Relaxed structures: Ta6GeSi

In Ta6GeSi, a fraction x of the Ge atoms was replaced by Sn. Every composition used one cell of 16 atoms with 2 of these sites, and the atoms and the lattice relaxed.

Ta12SnGeSi2 (Fm-3), relaxed in PBEsol (Quantum ESPRESSO):
{"group": "Fm-3", "cell": {"a": 10.27}, "sites": [["Ge", "4a", 0, 0, 0], ["Si", "8c", 0.25, 0.25, 0.25], ["Sn", "4b", 0, 0, 0.5], ["Ta", "48h", 0, 0.1264, 0.2436]]}

Ta6SnSi (Pm-3), relaxed in r2SCAN (VASP):
{"group": "Pm-3", "cell": {"a": 5.206}, "sites": [["Si", "1a", 0, 0, 0], ["Sn", "1b", 0.5, 0.5, 0.5], ["Ta", "6g", 0, 0.2454, 0.5]]}

Ta6SnSi (Pm-3), relaxed in PBEsol (Quantum ESPRESSO):
{"group": "Pm-3", "cell": {"a": 5.172}, "sites": [["Si", "1a", 0, 0, 0], ["Sn", "1b", 0.5, 0.5, 0.5], ["Ta", "6g", 0, 0.2449, 0.5]]}
